Relaxed structures: ErAl3C3

One point defect at a time was put into ErAl3C3: C vacancy (5-fold site); Al vacancy (3-fold site); C interstitial. The perfect cell has 42 atoms. Its lattice was held, and the atoms relaxed.

ErAl3C3 (P63/mmc), spin-polarized, relaxed in PBEsol:
{"group": "P6_3/mmc", "cell": {"a": 3.403, "c": 17.049}, "sites": [["Al", "2c", "1/3", "2/3", 0.25], ["Al", "4f", "1/3", "2/3", 0.632], ["C", "2d", "1/3", "2/3", 0.75], ["C", "4f", "1/3", "2/3", 0.0912], ["Er", "2a", 0, 0, 0]]}

ErAl3C3 (P63/mmc), spin-polarized, relaxed in r2SCAN:
{"group": "P6_3/mmc", "cell": {"a": 3.407, "c": 17.15}, "sites": [["Al", "2c", "1/3", "2/3", 0.25], ["Al", "4f", "1/3", "2/3", 0.6331], ["C", "2d", "1/3", "2/3", 0.75], ["C", "4f", "1/3", "2/3", 0.092], ["Er", "2a", 0, 0, 0]]}

A neutral Al vacancy (3-fold site) in ErAl3C3 (P63/mmc), 42-atom cell, spin-polarized, relaxed in PBEsol:
{"group": "P-62m", "cell": {"a": 5.893, "c": 17.049}, "sites": [["Al", "2d", "1/3", "2/3", 0.5], ["Al", "2e", 0, 0, 0.1186], ["Al", "3f", 0, 0.6668, 0], ["Al", "4h", "1/3", "2/3", 0.1183], ["Al", "6i", 0, 0.6775, 0.385], ["C", "1a", 0, 0, 0], ["C", "2c", "1/3", "2/3", 0], ["C", "2e", 0, 0, 0.3349], ["C", "3g", 0, 0.6555, 0.5], ["C", "4h", "1/3", "2/3", 0.3407], ["C", "6i", 0, 0.6665, 0.1587], ["Er", "6i", 0, 0.3357, 0.2515]]}

A neutral Al vacancy (3-fold site) in ErAl3C3 (P63/mmc), 42-atom cell, spin-polarized, relaxed in r2SCAN:
{"group": "P-62m", "cell": {"a": 5.901, "c": 17.15}, "sites": [["Al", "2d", "1/3", "2/3", 0.5], ["Al", "2e", 0, 0, 0.1172], ["Al", "3f", 0, 0.6668, 0], ["Al", "4h", "1/3", "2/3", 0.117], ["Al", "6i", 0, 0.6763, 0.3852], ["C", "1a", 0, 0, 0], ["C", "2c", "1/3", "2/3", 0], ["C", "2e", 0, 0, 0.3369], ["C", "3g", 0, 0.6527, 0.5], ["C", "4h", "1/3", "2/3", 0.3416], ["C", "6i", 0, 0.6665, 0.1576], ["Er", "6i", 0, 0.3352, 0.2512]]}
